Relaxed structures: W3GeSi5

In W3GeSi5, one Si atom in 15 (next to 5 Si and 5 W) was replaced by Ga or As. All runs used one cell of 27 atoms, in which the atoms and the lattice relaxed.

Ga substituting for Si (next to 5 Si and 5 W) in W3GeSi5 (Imm2), 1 in 15, relaxed in PBE (VASP):
27
Lattice="0 -0.0006 -7.9782 -4.8786 4.8778 -3.9887 4.8786 4.8778 -3.9887" pbc="T T T"
Si 0 6.487 -13.276
W -1.653 4.903 -11.967
W 1.653 4.903 -11.967
W -1.62 8.11 -11.941
W 1.62 8.11 -11.941
Si 0 6.542 -10.66
Si 0 9.748 -10.619
Si -1.624 1.627 -9.3
Si 1.624 1.627 -9.3
Ge -1.624 4.876 -9.312
Ge 1.624 4.876 -9.312
W 0 3.228 -8.008
W 0 6.529 -7.951
W 0 9.748 -7.999
W -3.226 6.498 -7.928
W 3.226 6.498 -7.928
Si -1.631 1.656 -6.69
Si 1.631 1.656 -6.69
Si -1.62 8.098 -6.671
Si 1.62 8.098 -6.671
Si -1.633 4.885 -6.641
Si 1.633 4.885 -6.641
Ge 0 0.019 -5.314
Ga 0 3.249 -5.338
Si -3.235 3.251 -5.299
Si 3.235 3.251 -5.299
Si 0 3.216 -2.715

As substituting for Si (next to 5 Si and 5 W) in W3GeSi5 (Imm2), 1 in 15, relaxed in PBE (VASP):
27
Lattice="0 0.0006 -7.9731 -4.8864 4.8876 -3.9869 4.8864 4.8876 -3.9869" pbc="T T T"
Si 0 6.523 -13.275
Ge 0 9.773 -13.287
W -1.627 8.127 -11.929
W 1.627 8.127 -11.929
Si -3.224 6.515 -10.688
Si 3.224 6.515 -10.688
Si 0 6.551 -10.66
Si 0 9.771 -10.617
Si -1.628 1.629 -9.287
Si 1.628 1.629 -9.287
Ge -1.628 4.887 -9.3
Ge 1.628 4.887 -9.3
Si -1.623 8.146 -9.288
Si 1.623 8.146 -9.288
W 0 3.233 -7.967
W 0 9.772 -7.99
W 0 6.537 -7.942
Si -1.667 4.925 -6.653
Si 1.667 4.925 -6.653
Si -1.625 8.114 -6.673
Si 1.625 8.114 -6.673
As 0 3.26 -5.312
W -1.629 1.653 -3.959
W 1.629 1.653 -3.959
W -1.63 4.888 -4.012
W 1.63 4.888 -4.012
Si 0 3.218 -2.628
